Crystal record: V2Ti2S5Se3 (Pm)

This crystal was built from V2Sn2S5Se3 (Pm; itself made from SnS2 by substitution) by replacing Sn by Ti.

rev-vdW-DF2: plane-wave DFT (VASP), gave the structure
HSE06+D3(BJ): hybrid DFT (VASP), at the rev-vdW-DF2 geometry
r2SCAN+D3(BJ): meta-GGA DFT (VASP), at the rev-vdW-DF2 geometry

Computing times, on virtual CPUs of a shared Intel Xeon server
Method | k-points | One run
rev-vdW-DF2 (VASP) | 5×10×3 | not given
r2SCAN+D3(BJ) (VASP) | 5×10×3 | not given
HSE06+D3(BJ) (VASP) | 3×5×2 | not given
PBEsol+DMFT (w2dynamics) | 10×6×4 | 15 min on 16 CPUs
One run is the wall time to compute the 12-atom cell from scratch, at fixed geometry with those k-points, plus any analysis of its bands, orbitals and charges, which differs between methods. DMFT's k-points and times are for primitive cells, which can have fewer atoms, and one run covers its bands and all the iterations of its loop.

The formation energy's elemental references include the S8 molecule. The density of states is a broadened average over interpolated bands, and can be 20% or more from the value at the Fermi level itself. The spins were started parallel, and another order may lie lower.

The crystal is monoclinic (Pm). Its primitive cell in extended XYZ format, in Å:
12
Lattice="5.7721 0 -0.0196 0 3.3245 0 -0.0355 0 11.7619" pbc="T T T"
S 0.906 1.662 10.305
S 4.863 1.662 1.355
S 3.825 0 4.446
S 4.816 1.662 7.332
S 3.861 0 10.23
V 5.734 0 11.69
V 5.679 0 5.913
Se 1.932 0 1.545
Se 0.882 1.662 4.336
Se 1.85 0 7.506
Ti 2.903 1.662 11.651
Ti 2.906 1.662 5.886

Method | Formation energy (eV/atom) | Spin moment per atom (μB) | Volume per atom (Å³) | Density of states within 0.4 eV of E_F (states/eV per atom)
rev-vdW-DF2 | −1.114 | 0.10 | 18.81 | 0.57
HSE06+D3(BJ) | n/a | 0.20 | n/a | n/a
r2SCAN+D3(BJ) | n/a | 0.19 | n/a | 0.38

It has no band gap in rev-vdW-DF2, and the states at the Fermi level are mainly V d. Dynamical mean-field theory (PBEsol+DMFT in w2dynamics; U = 3.7 eV and J = 0.57 eV on Ti d; U = 4.9 eV and J = 0.64 eV on V d; a static U of 3 eV on S p and 3 eV on Se p) describes the paramagnet at 600 K. Such results depend on U and J, and some true Mott insulators stay metals. The paramagnet is a Fermi liquid. It has a mass enhancement of 1.5 and no large unscreened d moment.